Tetragonal LaAu5 from first principles

This crystal was derived from YAu5 (P4/mmm) by replacing Y by La.

Our DFT code relaxed the cell in r2SCAN, with our DFT code's soft PAW datasets, plane waves to 500 eV, Gaussian smearing of 0.1 eV. A copy was also relaxed with the hybrid HSE06 (our DFT code).

Computing times, on virtual CPUs of a shared AMD EPYC server
Method | k-points | One run
r2SCAN (our DFT code) | 10×10×4 | 60 s on 1 CPU
MS2 (VASP) | 10×10×4 | not given
r2SCAN-L (VASP) | 10×10×4 | not given
HSE06 (our DFT code) | 8×8×3 | 57 s on 4 CPUs
One run is the wall time to compute the 6-atom cell from scratch, at fixed geometry with those k-points, plus any analysis of its bands, orbitals and charges, which differs between methods.

The plasma energy is the unscreened one, from the bands' slopes on the Fermi surface, which was sampled on a fine grid of its own, and not on the k-mesh. It is not the plasmon's energy, which is shifted by transitions between bands. Among metals that have been measured, Drude fits to optical data mostly come within 10% of such values for simple and noble metals. They are up to about 40% lower for transition metals and their compounds, and lower still for strongly correlated ones. The mean over directions is a root mean square. Spin-orbit coupling can matter with Au: in tests on metals with 5d elements, it lowered the plasma energy by 5% typically and 17% at most. The product ρλ of resistivity and mean free path follows from the Fermi surface alone, which was sampled on a fine grid of its own, and not on the k-mesh. It assumes one mean free path λ for all electrons, and gives neither ρ nor λ by itself. The smaller it is, the less resistivity a thin film's or wire's surfaces add. As a guide to real films it is rough: among metals that have been measured, fits to resistivity against thickness match it for some, and are larger for most, at times tenfold. The mean over directions is a harmonic one. Spin-orbit coupling can matter with Au: in tests on W and Pt, it raised ρλ by 10 to 25%. HSE06 tends to make a metal's bands too wide and its moments too large, so a GGA is often nearer to measurement.

The crystal is tetragonal (P4/mmm). Its primitive cell in POSCAR format:
LaAu5
1.0
3.6078 0 0
0 3.6078 0
0 0 9.4895
La Au
1 5
Direct
0 0 0
0.5 0.5 0.5
0 0 0.3498
0 0 0.6502
0.5 0.5 0.2008
0.5 0.5 0.7992

Method | Formation energy (eV/atom) | Volume per atom (Å³) | Drude plasma energy (mean over directions), in eV | Resistivity times mean free path, ρλ (mean over directions), in 10⁻¹⁶ Ω m²
r2SCAN | −0.366 | 20.59 | 4.94 | 15.9
HSE06 | −0.325 | 20.63 | n/a | n/a

It has no band gap in r2SCAN. It has none in HSE06 either.

At 0 K, PBEsol in our DFT code finds no imaginary vibration at the zone centre, though the machine-learned potential PET-OMAD-S finds a vibration that is very soft or unstable.